AgCrO3F (C2/m)

The starting structure is a calculated one from the Open Quantum Materials Database.

Structure relaxed by HSE06+D3 in the program VASP. Relaxed separately: r2SCAN+D3(BJ) (our DFT code), the machine-learned potential PET-OMat-S+D3(BJ) and r2SCAN+rVV10 (our DFT code).

Computing times, on virtual CPUs of a shared Intel Xeon server
Method | k-points | One run
HSE06+D3 (VASP) | 2×2×3 | not given
r2SCAN+D3(BJ) (our DFT code) | 5×5×6 | 97 s on 1 CPU
r2SCAN+rVV10 (our DFT code) | 5×5×6 | 61 s on 1 CPU
SCAN+rVV10 (VASP) | 5×5×6 | not given
HSEsol (our DFT code) | 3×3×3 | 94 s on 1 CPU
PET-OMat-S+D3(BJ) | n/a | under 1 s on 1 CPU
One run is the wall time to compute the 12-atom cell from scratch, at fixed geometry with those k-points, plus any analysis of its bands, orbitals and charges, which differs between methods. Semilocal runs correct the energies, forces and stresses of HSE06+D3 (VASP) and HSEsol (our DFT code) for a coarse k-mesh, and a single run's time leaves them out.

The properties listed below are for a state with no moment on Cr. HSE06+D3 (VASP): In tests on layered crystals, this functional mostly had a layer's own lattice within 1%, but put the layers 2 to 3% too far apart. The HSE06+D3 k-mesh is coarse, which can put its gap about 0.1 eV off.

data_AgCrO3F
_symmetry_space_group_name_H-M 'C2/m'
_symmetry_Int_Tables_number 12
_cell_length_a 9.237
_cell_length_b 8.153
_cell_length_c 4.949
_cell_angle_alpha 90
_cell_angle_beta 93.86
_cell_angle_gamma 90
loop_
_atom_site_label
_atom_site_fract_x
_atom_site_fract_y
_atom_site_fract_z
O1 0.1162 0 0.2621
O2 0.3631 0.16 0.3
F1 0.7159 0 0.256
Cr1 0.2808 0 0.3912
Ag1 0 0.2182 0

Cr has 1 F at 1.74 and 3 O at 1.59 to 1.61 Å; Ag has 4 O at 2.25 to 2.41 Å.

Method | Band gap (eV) | Formation energy (eV/atom) | Volume per atom (Å³) | Highest TO phonon at Γ (cm⁻¹)
HSE06+D3 | 3.22 | n/a | 15.49 | n/a
r2SCAN+D3(BJ) | 1.61 | −1.553 | 13.94 | n/a
PET-OMat-S+D3(BJ) | n/a | n/a | 14.78 | 956
r2SCAN+rVV10 | 1.55 | −1.566 | 13.71 | n/a

In HSE06+D3 the valence edge is mainly Ag d and O p.

At 0 K, rVV10 in our DFT code finds no imaginary vibration at the zone centre, though PET-OMat-S+D3(BJ) finds almost no stiffness against one strain.